Crystal record: TaSbSe5 (P2/m)

This crystal was derived from TaNbO5 (P2/m; itself made from Ta2O5 by substitution) by replacing Nb by Sb, then replacing O by Se.

How was it computed?
We optimised the atoms and lattice with plane-wave PBE in VASP, keeping the symmetry.

Computing times, on virtual CPUs of a shared server
Method | k-points | One run
PBE (VASP) | 4×7×4 | 3.9 min on 8 CPUs
One run is the wall time to compute the 14-atom cell from scratch, at fixed geometry with those k-points, plus any analysis of its bands, orbitals and charges, which differs between methods.

An atom moved by 1.6 Å as the cell relaxed, so its bonds may not be those that it was built with. The cell's proportions changed by 92% as it relaxed. A machine-learned potential finds that this structure, once disturbed, distorts and gains at least 82 meV per atom. The density of states is a broadened average over interpolated bands, and can be 20% or more from the value at the Fermi level itself.

Where are the atoms?
The crystal is monoclinic (P2/m). Its primitive cell in POSCAR format:
TaSbSe5
1.0
11.7294 0 -2.8352
0 4.1843 0
-7.0694 0 12.7168
Se Sb Ta
10 2 2
Direct
0.3212 0.5 0.0719
0.6788 0.5 0.9281
0.1474 0 0.7309
0.8526 0 0.2691
0.5 0 0
0.3287 0.5 0.4756
0.6713 0.5 0.5244
0.0113 0 0.1302
0.9887 0 0.8698
0.5 0 0.5
0.1298 0 0.3564
0.8702 0 0.6436
0.2549 0 0.9489
0.7451 0 0.0511

What does the calculation predict?
Method | Formation energy (eV/atom) | Volume per atom (Å³) | Density of states within 0.4 eV of E_F (states/eV per atom)
PBE | −0.224 | 38.59 | 0.29

It has no band gap in PBE, and the states at the Fermi level are mainly Se p. The machine-learned potential SevenNet-0 has no result, as it relaxes the crystal to another structure.